Relaxed structures from a DFT study of Y on Zn's site in ZnSe (F-43m)

They can include metastable forms and reference structures, such as a clean host or a free molecule. Learned potentials proposed many of the starting structures, and made any amorphous part.

A periodic cell (Se27YZn26, charge +1), relaxed in r2SCAN:
54
Lattice="-8.4998 0 8.4998 0 8.4998 8.4998 -8.4998 8.4998 0" pbc="T T T"
Zn -2.873 2.886 0.041
Zn -5.6 5.612 0.033
Zn -5.664 2.849 2.835
Zn -2.842 5.677 2.84
Zn -2.896 0.057 2.896
Zn -0.042 2.89 2.874
Zn -8.469 5.609 2.903
Zn -5.624 8.489 2.875
Se -4.249 4.252 4.252
Se -7.083 7.088 4.255
Se -9.913 9.918 4.263
Zn -5.603 0.059 5.601
Zn -8.462 2.88 5.631
Zn -0.034 5.614 5.599
Zn -2.874 8.487 5.628
Zn -2.832 2.849 5.664
Zn -11.324 5.679 5.673
Zn -5.66 5.674 5.657
Zn -8.499 8.505 5.678
Zn -5.676 11.33 5.676
Se -7.083 4.269 7.08
Se -9.916 7.084 7.081
Se -4.258 7.088 7.083
Se -12.735 9.922 7.084
Se -7.083 9.915 7.085
Se -9.911 12.748 7.088
Zn -5.625 2.891 8.456
Zn -2.901 5.614 8.463
Zn -8.5 5.688 8.498
Zn -11.32 8.506 8.497
Zn -5.678 8.507 8.501
Zn -8.499 11.328 8.5
Y -8.487 16.891 8.515
Se -9.919 4.273 9.919
Se -12.744 7.091 9.916
Se -7.082 7.084 9.917
Se -9.915 9.916 9.914
Se -4.262 9.919 9.917
Se -12.757 12.739 9.931
Se -7.087 12.748 9.915
Se -15.48 10.047 10.017
Se -10.087 15.43 10.085
Zn -5.675 5.681 11.322
Zn -8.499 8.506 11.319
Zn -11.325 11.329 11.322
Se -9.917 7.09 12.743
Se -7.085 9.92 12.736
Se -15.567 12.74 12.742
Se -12.747 9.935 12.752
Se -9.931 12.733 12.762
Se -12.748 15.57 12.75
Se -15.414 15.434 15.414
Se -10.01 10.028 15.497
Se -12.739 12.737 15.568

A periodic cell (Se27YZn26, charge -1), relaxed in r2SCAN:
54
Lattice="-8.4998 0 8.4998 0 8.4998 8.4998 -8.4998 8.4998 0" pbc="T T T"
Zn -2.929 2.944 0.043
Zn -2.847 0.029 2.838
Zn -5.671 2.894 2.824
Zn -0.059 2.961 2.932
Zn -5.594 8.496 2.916
Se -4.242 4.295 4.24
Se -7.096 7.115 4.225
Se -9.931 9.954 4.258
Zn -5.657 5.764 5.649
Zn -2.911 8.501 5.606
Zn -2.828 2.891 5.668
Zn -8.496 8.534 5.663
Zn -7.905 2.229 6.276
Se -12.675 9.881 7.001
Se -7.064 4.474 7.056
Se -9.931 7.119 7.061
Se -4.238 7.119 7.089
Se -7.075 9.949 7.071
Se -9.912 12.79 7.087
Zn -6.22 2.303 7.982
Y -8.409 0.187 8.443
Zn -2.943 5.606 8.548
Zn -14.132 5.656 8.508
Zn -8.483 5.761 8.474
Zn -11.301 8.547 8.489
Zn -5.671 8.535 8.493
Zn -8.499 11.357 8.496
Se -12.849 12.633 9.797
Se -9.91 4.298 9.902
Se -12.743 7.116 9.905
Se -7.07 7.119 9.926
Se -9.92 9.963 9.916
Se -4.263 9.955 9.927
Se -7.089 12.793 9.909
Se -10.009 15.487 9.991
Se -15.475 10.086 10.228
Zn -14.09 14.124 11.222
Zn -11.326 5.705 11.324
Zn -8.497 8.548 11.299
Zn -11.317 11.545 11.315
Zn -8.57 14.105 11.429
Se -9.908 7.118 12.742
Se -7 9.879 12.672
Se -12.721 9.981 12.727
Se -12.677 15.508 12.674
Se -9.798 12.628 12.846
Se -15.561 12.81 12.757
Zn -5.535 8.499 14.031
Zn -8.517 5.662 14.133
Zn -14.153 11.357 14.148
Zn -11.224 14.119 14.077
Se -15.416 15.481 15.413
Se -10.2 10.064 15.488
Se -12.753 12.803 15.555

A periodic cell (Se64YZn63, charge +1), relaxed in r2SCAN:
128
Lattice="-11.333 0 11.333 0 11.333 11.333 -11.333 11.333 0" pbc="T T T"
Zn -2.896 2.898 0.034
Zn -5.663 5.663 0.015
Zn -8.423 8.426 0.029
Zn -5.675 2.844 2.841
Zn -8.495 5.663 2.84
Zn -2.841 5.679 2.84
Zn -5.661 8.496 2.839
Zn -2.911 0.037 2.91
Zn -0.035 2.903 2.898
Zn -11.306 8.425 2.911
Zn -8.436 11.31 2.898
Se -7.084 7.084 4.25
Se -4.252 4.253 4.251
Se -9.917 9.916 4.257
Se -12.751 12.75 4.259
Zn -5.667 0.016 5.666
Zn -8.492 2.844 5.659
Zn -2.842 2.844 5.673
Zn -11.319 5.663 5.672
Zn -5.667 5.671 5.666
Zn -0.016 5.665 5.663
Zn -14.166 8.501 5.682
Zn -8.495 8.496 5.673
Zn -2.84 8.496 5.659
Zn -11.334 11.335 5.682
Zn -5.666 11.319 5.668
Zn -8.502 14.166 5.678
Se -7.082 4.253 7.082
Se -9.915 7.085 7.085
Se -4.25 7.084 7.083
Se -12.75 9.917 7.087
Se -7.086 9.914 7.086
Se -9.918 12.749 7.087
Se -15.582 12.752 7.084
Se -12.753 15.581 7.085
Zn -8.424 0.038 8.423
Zn -11.301 2.897 8.439
Zn -0.031 8.426 8.422
Zn -2.896 11.309 8.438
Zn -5.659 2.844 8.491
Zn -14.164 5.677 8.503
Zn -8.493 5.678 8.492
Zn -2.84 5.663 8.493
Zn -16.985 8.501 8.501
Zn -11.332 8.504 8.502
Zn -5.675 8.496 8.493
Zn -14.165 11.339 8.501
Zn -8.503 11.333 8.502
Zn -11.337 14.167 8.502
Zn -5.678 14.165 8.502
Zn -8.501 16.986 8.5
Se -9.916 4.261 9.915
Se -12.75 7.086 9.917
Se -7.085 7.085 9.915
Se -15.58 9.917 9.916
Se -9.917 9.916 9.917
Se -4.259 9.916 9.916
Se -12.75 12.749 9.917
Se -7.087 12.749 9.918
Se -18.407 12.751 9.915
Se -15.582 15.581 9.913
Se -9.918 15.579 9.917
Se -12.75 18.409 9.917
Zn -8.435 2.903 11.298
Zn -11.334 5.685 11.333
Zn -5.671 5.664 11.318
Zn -2.912 8.426 11.302
Zn -14.165 8.505 11.335
Zn -8.503 8.504 11.331
Zn -16.985 11.335 11.332
Zn -11.334 11.335 11.333
Zn -5.683 11.335 11.334
Zn -14.165 14.167 11.329
Zn -8.502 14.167 11.336
Zn -11.334 16.987 11.333
Y -11.326 22.613 11.341
Se -9.917 7.086 12.75
Se -12.749 9.916 12.749
Se -7.087 9.916 12.75
Se -15.58 12.749 12.749
Se -9.917 12.749 12.749
Se -12.749 15.579 12.749
Se -9.918 18.41 12.75
Se -12.751 4.261 12.751
Se -15.581 7.085 12.751
Se -18.41 9.917 12.75
Se -4.261 12.75 12.751
Se -18.397 15.6 12.76
Se -7.085 15.581 12.753
Se -15.61 18.387 12.764
Se -21.122 12.885 12.876
Se -12.91 21.095 12.908
Zn -8.503 5.678 14.164
Zn -11.336 8.504 14.164
Zn -5.682 8.501 14.165
Zn -14.164 11.333 14.163
Zn -8.502 11.339 14.165
Zn -16.989 14.165 14.165
Zn -11.33 14.166 14.164
Zn -14.167 16.985 14.166
Se -12.752 7.085 15.581
Se -15.581 9.914 15.581
Se -9.917 9.917 15.58
Se -12.749 12.749 15.58
Se -18.394 12.759 15.606
Se -7.084 12.751 15.582
Se -21.239 15.6 15.603
Se -15.585 15.579 15.586
Se -9.914 15.581 15.582
Se -18.416 18.411 15.584
Se -12.764 18.386 15.611
Se -15.607 21.234 15.608
Zn -8.501 8.501 16.985
Zn -11.333 11.335 16.984
Zn -14.165 14.165 16.989
Zn -17 16.999 17
Se -12.751 9.916 18.408
Se -15.603 12.758 18.397
Se -9.916 12.75 18.406
Se -18.414 15.579 18.415
Se -12.759 15.598 18.4
Se -21.236 18.388 18.39
Se -15.583 18.41 18.417
Se -18.392 21.234 18.392
Se -12.87 12.874 21.132
Se -21.091 21.096 21.091
Se -15.601 15.598 21.241
Se -18.389 18.387 21.236

A periodic cell (Se27YZn26, charge +1), relaxed in HSE06:
54
Lattice="-8.4998 0 8.4998 0 8.4998 8.4998 -8.4998 8.4998 0" pbc="T T T"
Zn -2.868 2.882 0.038
Zn -5.595 5.61 0.025
Zn -5.668 2.851 2.834
Zn -2.84 5.681 2.839
Zn -2.896 0.053 2.894
Zn -0.039 2.889 2.871
Zn -8.475 5.607 2.906
Zn -5.62 8.491 2.879
Se -4.248 4.253 4.25
Se -7.084 7.09 4.248
Se -9.914 9.922 4.255
Zn -5.605 0.054 5.603
Zn -8.464 2.88 5.633
Zn -0.029 5.613 5.594
Zn -2.875 8.489 5.626
Zn -2.832 2.851 5.666
Zn -11.323 5.682 5.677
Zn -5.662 5.678 5.658
Zn -8.502 8.508 5.675
Zn -5.678 11.328 5.677
Se -7.08 4.265 7.079
Se -9.913 7.088 7.086
Se -4.252 7.089 7.083
Se -12.743 9.922 7.082
Se -7.087 9.913 7.089
Se -9.91 12.759 7.087
Zn -5.627 2.889 8.458
Zn -2.905 5.611 8.468
Zn -8.501 5.684 8.499
Zn -11.326 8.508 8.496
Zn -5.675 8.508 8.502
Zn -8.5 11.333 8.499
Y -8.487 16.903 8.514
Se -9.92 4.266 9.92
Se -12.75 7.09 9.915
Se -7.085 7.087 9.914
Se -9.911 9.912 9.911
Se -4.257 9.923 9.918
Se -12.761 12.735 9.932
Se -7.086 12.759 9.912
Se -15.486 10.031 10.011
Se -10.074 15.438 10.071
Zn -5.678 5.682 11.322
Zn -8.498 8.508 11.323
Zn -11.323 11.327 11.321
Se -9.915 7.09 12.75
Se -7.084 9.921 12.744
Se -15.567 12.736 12.739
Se -12.746 9.934 12.754
Se -9.933 12.73 12.766
Se -12.749 15.569 12.751
Se -15.428 15.441 15.427
Se -9.999 10.012 15.504
Se -12.734 12.731 15.568

A periodic cell (Se27YZn26, net moment 1 μB), relaxed in HSE06:
54
Lattice="-8.4998 0 8.4998 0 8.4998 8.4998 -8.4998 8.4998 0" pbc="T T T"
Zn -5.59 5.602 0.027
Zn -2.866 2.875 0.051
Zn -5.667 2.847 2.836
Zn -2.886 0.049 2.883
Zn -0.052 2.882 2.867
Zn -8.475 5.601 2.91
Zn -5.617 8.485 2.882
Se -4.249 4.255 4.249
Se -7.088 7.091 4.249
Se -9.918 9.915 4.259
Zn -5.616 0.049 5.613
Zn -8.45 2.872 5.636
Zn -0.029 5.609 5.592
Zn -2.875 8.481 5.626
Zn -2.834 2.847 5.662
Zn -11.321 5.677 5.679
Zn -5.662 5.683 5.657
Zn -8.501 8.508 5.677
Zn -5.675 11.333 5.676
Se -7.079 4.272 7.078
Se -9.915 7.088 7.085
Se -4.254 7.089 7.086
Se -12.738 9.916 7.079
Se -7.087 9.919 7.087
Se -9.913 12.756 7.083
Zn -5.63 2.882 8.446
Zn -2.908 5.606 8.468
Zn -8.5 5.686 8.499
Zn -11.323 8.508 8.497
Zn -5.678 8.508 8.501
Zn -8.5 11.339 8.499
Y -8.49 16.96 8.511
Se -9.921 4.272 9.921
Se -12.748 7.091 9.912
Se -7.085 7.087 9.915
Se -9.912 9.919 9.912
Se -4.263 9.916 9.921
Se -12.767 12.73 9.931
Se -7.085 12.758 9.915
Se -15.465 10.052 10.031
Se -10.064 15.428 10.06
Zn -11.34 5.685 11.339
Zn -5.679 5.68 11.32
Zn -8.499 8.508 11.321
Zn -11.324 11.332 11.324
Se -9.911 7.09 12.747
Se -7.08 9.914 12.738
Se -15.569 12.73 12.732
Se -12.745 9.933 12.755
Se -9.931 12.725 12.774
Se -12.748 15.572 12.751
Se -15.436 15.429 15.44
Se -10.022 10.036 15.482
Se -12.726 12.726 15.569

A periodic cell (Se27YZn26, charge -1), relaxed in HSE06:
54
Lattice="-8.4998 0 8.4998 0 8.4998 8.4998 -8.4998 8.4998 0" pbc="T T T"
Zn -2.935 2.951 0.055
Zn -2.841 0.015 2.83
Zn -5.669 2.903 2.819
Zn -0.069 2.964 2.939
Zn -5.596 8.498 2.927
Se -4.243 4.306 4.241
Se -7.105 7.107 4.22
Se -9.937 9.942 4.257
Zn -5.658 5.768 5.647
Zn -2.92 8.502 5.606
Zn -2.823 2.9 5.664
Zn -8.497 8.525 5.662
Zn -7.931 2.247 6.264
Se -12.668 9.891 7.004
Se -7.061 4.47 7.057
Se -9.932 7.111 7.059
Se -4.234 7.109 7.096
Se -7.079 9.944 7.073
Se -9.914 12.797 7.094
Zn -6.217 2.311 7.993
Y -8.387 0.202 8.428
Zn -14.13 5.66 8.51
Zn -8.483 5.759 8.476
Zn -5.671 8.527 8.492
Zn -11.298 8.551 8.489
Zn -8.503 11.356 8.498
Zn -11.447 14.099 8.559
Se -12.863 12.601 9.779
Se -9.913 4.311 9.907
Se -12.745 7.128 9.904
Se -7.068 7.113 9.93
Se -4.265 9.945 9.931
Se -9.927 9.968 9.924
Se -7.097 12.798 9.91
Se -9.984 15.491 9.97
Se -15.474 10.088 10.245
Zn -14.086 14.11 11.207
Zn -11.33 5.718 11.324
Zn -8.498 8.551 11.298
Zn -11.313 11.555 11.315
Zn -8.579 14.095 11.436
Se -9.911 7.128 12.742
Se -7.004 9.889 12.664
Se -12.712 9.991 12.719
Se -12.676 15.494 12.674
Se -15.554 12.812 12.754
Se -9.774 12.593 12.865
Zn -5.529 8.5 14.025
Zn -8.519 5.667 14.131
Zn -14.154 11.353 14.149
Zn -11.208 14.104 14.073
Se -15.418 15.488 15.417
Se -10.217 10.06 15.496
Se -12.749 12.806 15.548

A periodic cell (Se27YZn26, charge +1), relaxed in DD-RSH-CAM:
54
Lattice="-8.4998 0 8.4998 0 8.4998 8.4998 -8.4998 8.4998 0" pbc="T T T"
Zn -2.87 2.883 0.04
Zn -5.593 5.607 0.027
Zn -5.668 2.852 2.833
Zn -2.898 0.055 2.897
Zn -0.041 2.89 2.873
Zn -8.473 5.605 2.908
Zn -5.618 8.489 2.881
Se -4.249 4.255 4.25
Se -7.086 7.092 4.25
Se -9.914 9.922 4.258
Zn -5.603 0.055 5.601
Zn -8.462 2.88 5.631
Zn -0.031 5.61 5.593
Zn -2.876 8.486 5.625
Zn -2.831 2.851 5.666
Zn -11.322 5.681 5.677
Zn -5.662 5.679 5.658
Zn -8.502 8.508 5.676
Zn -5.678 11.327 5.677
Se -7.082 4.268 7.08
Se -9.914 7.088 7.085
Se -4.254 7.091 7.084
Se -12.74 9.922 7.083
Se -7.087 9.915 7.088
Se -9.909 12.757 7.088
Zn -5.625 2.89 8.457
Zn -2.907 5.609 8.467
Zn -8.5 5.686 8.499
Zn -11.323 8.508 8.496
Zn -5.677 8.508 8.502
Zn -8.5 11.331 8.499
Y -8.486 16.896 8.516
Se -9.919 4.269 9.918
Se -12.748 7.092 9.914
Se -7.085 7.088 9.915
Se -9.912 9.915 9.911
Se -4.26 9.922 9.916
Se -12.761 12.735 9.935
Se -7.088 12.758 9.911
Se -15.485 10.032 10.012
Se -10.077 15.436 10.074
Zn -11.34 5.681 11.338
Zn -5.678 5.681 11.322
Zn -8.498 8.507 11.321
Zn -11.323 11.326 11.321
Se -9.914 7.092 12.747
Se -7.084 9.922 12.74
Se -15.563 12.736 12.739
Se -12.746 9.936 12.754
Se -9.936 12.731 12.766
Se -12.749 15.565 12.751
Se -15.425 15.439 15.424
Se -10 10.013 15.503
Se -12.734 12.732 15.565

A periodic cell (Se27YZn26, charge -1), relaxed in DD-RSH-CAM:
54
Lattice="-8.4998 0 8.4998 0 8.4998 8.4998 -8.4998 8.4998 0" pbc="T T T"
Zn -2.942 2.952 0.062
Zn -5.669 2.903 2.816
Zn -0.076 2.965 2.947
Zn -5.6 8.499 2.921
Se -4.239 4.307 4.235
Se -7.106 7.109 4.217
Se -9.942 9.939 4.255
Zn -5.65 5.772 5.639
Zn -2.914 8.5 5.611
Zn -2.82 2.901 5.662
Zn -8.499 8.524 5.66
Zn -7.954 2.282 6.245
Se -12.669 9.892 6.99
Se -7.058 4.481 7.055
Se -9.935 7.112 7.059
Se -4.234 7.111 7.097
Se -7.078 9.941 7.071
Se -9.907 12.799 7.086
Zn -6.197 2.339 8.009
Y -8.389 0.195 8.431
Zn -14.138 5.673 8.502
Zn -8.487 5.76 8.48
Zn -5.671 8.526 8.495
Zn -11.306 8.554 8.482
Zn -8.496 11.358 8.492
Zn -11.443 14.093 8.552
Se -12.864 12.591 9.774
Se -9.914 4.31 9.907
Se -12.748 7.131 9.899
Se -7.067 7.113 9.932
Se -4.263 9.942 9.936
Se -9.917 9.96 9.912
Se -7.089 12.801 9.901
Se -9.972 15.484 9.96
Se -15.495 10.082 10.247
Zn -14.094 14.1 11.208
Zn -11.328 5.726 11.321
Zn -2.836 8.503 11.324
Zn -8.49 8.555 11.304
Zn -11.312 11.528 11.315
Zn -8.572 14.087 11.432
Se -9.905 7.131 12.744
Se -6.991 9.888 12.668
Se -12.72 9.984 12.73
Se -12.669 15.481 12.669
Se -15.563 12.815 12.761
Se -9.768 12.58 12.87
Zn -14.03 16.992 14.028
Zn -8.513 5.681 14.139
Zn -11.207 14.093 14.082
Zn -14.159 11.357 14.153
Se -15.433 15.515 15.431
Se -10.22 10.05 15.519
Se -12.756 12.808 15.555

A periodic cell (Se27YZn26, net moment 1 μB), relaxed in DD-RSH-CAM:
54
Lattice="-8.4998 0 8.4998 0 8.4998 8.4998 -8.4998 8.4998 0" pbc="T T T"
Zn -2.91 2.88 0.07
Zn -2.834 5.679 2.849
Zn -0.059 2.882 2.913
Zn -5.605 8.454 2.885
Se -7.094 7.071 4.227
Se -9.935 9.87 4.229
Se -4.251 4.236 4.25
Zn -8.443 2.882 5.587
Zn -5.669 5.68 5.65
Zn -2.886 8.452 5.622
Zn -11.355 11.277 5.638
Zn -11.328 5.661 5.667
Zn -8.501 8.501 5.66
Zn -5.668 11.336 5.672
Zn -8.518 14.128 5.695
Se -7.08 4.259 7.076
Se -9.914 7.076 7.078
Se -4.248 7.065 7.087
Se -12.761 9.869 7.066
Se -7.079 9.899 7.074
Se -9.933 12.681 7.064
Zn -5.583 2.885 8.43
Y -8.485 0.388 8.511
Zn -8.5 5.681 8.5
Zn -11.329 8.497 8.498
Zn -5.672 8.497 8.499
Zn -8.501 11.311 8.499
Zn -11.322 14.12 8.465
Zn -5.676 14.119 8.53
Se -9.919 4.259 9.926
Se -12.753 7.066 9.913
Se -7.084 7.076 9.922
Se -9.92 9.899 9.925
Se -4.242 9.871 9.934
Se -7.068 12.685 9.935
Se -12.721 12.772 9.912
Se -9.915 15.508 9.89
Se -15.342 10.17 10.151
Zn -5.672 5.661 11.332
Zn -8.502 8.499 11.338
Zn -11.329 11.336 11.329
Zn -8.486 14.133 11.301
Zn -11.309 16.926 11.298
Zn -5.649 11.28 11.36
Se -9.913 12.771 12.719
Se -9.906 7.067 12.771
Se -12.743 9.924 12.755
Se -7.065 9.87 12.769
Se -15.585 12.77 12.783
Se -12.748 15.566 12.75
Zn -14.193 16.924 14.198
Se -10.139 10.157 15.364
Se -12.772 12.769 15.589
Se -15.588 15.504 15.603

A periodic cell (Se27YZn26, net moment 1 μB), relaxed in HSE06:
54
Lattice="-8.4998 0 8.4998 0 8.4998 8.4998 -8.4998 8.4998 0" pbc="T T T"
Zn -2.91 2.881 0.06
Zn -2.84 5.67 2.847
Zn -0.058 2.882 2.913
Zn -5.602 8.458 2.893
Se -7.088 7.066 4.235
Se -9.931 9.873 4.24
Se -4.25 4.225 4.25
Zn -8.445 2.882 5.588
Zn -2.888 8.456 5.616
Zn -11.346 11.284 5.65
Zn -5.662 5.671 5.65
Zn -8.5 8.493 5.663
Zn -5.672 11.339 5.674
Zn -8.517 14.126 5.685
Se -7.077 4.257 7.076
Se -9.916 7.07 7.081
Se -4.246 7.062 7.084
Se -12.753 9.874 7.069
Se -7.079 9.896 7.077
Se -9.927 12.692 7.072
Zn -5.585 2.884 8.437
Y -8.482 0.405 8.515
Zn -8.5 5.675 8.5
Zn -11.331 8.492 8.499
Zn -5.67 8.491 8.498
Zn -8.501 11.31 8.499
Zn -11.325 14.122 8.473
Zn -5.675 14.123 8.522
Se -9.921 4.256 9.925
Se -12.754 7.063 9.916
Se -7.082 7.07 9.92
Se -9.92 9.896 9.922
Se -4.249 9.876 9.93
Se -7.074 12.696 9.927
Se -12.727 12.766 9.914
Se -9.931 15.497 9.911
Se -15.33 10.178 10.165
Zn -8.502 8.492 11.335
Zn -11.327 11.339 11.325
Zn -5.657 11.287 11.348
Zn -8.488 14.131 11.311
Zn -14.166 14.162 11.334
Zn -11.314 16.939 11.304
Se -9.915 12.767 12.727
Se -9.91 7.063 12.764
Se -12.743 9.93 12.755
Se -7.07 9.874 12.758
Se -15.584 12.766 12.775
Se -12.749 15.574 12.75
Zn -11.334 14.163 14.164
Zn -14.19 16.938 14.191
Se -10.149 10.163 15.353
Se -12.767 12.765 15.586
Se -15.574 15.494 15.582
